Relaxed structures: MnFeNi

Films of MnFeNi with (11-20) faces were cut to different thicknesses. Each has the bulk's composition, and bare surfaces. The in-plane lattice was held at the bulk's, and all atoms relaxed.

The (11-20) surface of MnFeNi (P3m1), 3.6 Å film, relaxed in PBEsol (VASP) (doubtful):
9
Lattice="5.9797 0 0 0 4.2053 0 0 0 15.4284" pbc="T T F"
Ni 0.013 2.11 6.561
Fe 3.92 3.51 6.628
Mn 2.058 0.671 6.654
Ni 5.97 0.016 7.714
Fe 3.946 1.328 7.714
Mn 2.019 2.894 7.714
Mn 2.058 0.671 8.774
Fe 3.92 3.51 8.8
Ni 0.013 2.11 8.868
